Relaxed structures: CdZnSSe

In CdZnSSe, every Cd atom was replaced by Mg, Hg or Pb. Each began in the structure of CdZnSSe, and the atoms and the lattice relaxed within its symmetry.

MgZnSSe (R3m), held on the lattice of CdZnSSe, relaxed in PBEsol:
{"group": "R3m", "cell": {"a": 4.047, "c": 19.871}, "sites": [["Mg", "3a", 0, 0, 0.5042], ["S", "3a", 0, 0, 0.8779], ["Se", "3a", 0, 0, 0.3719], ["Zn", "3a", 0, 0, 0.9961]]}
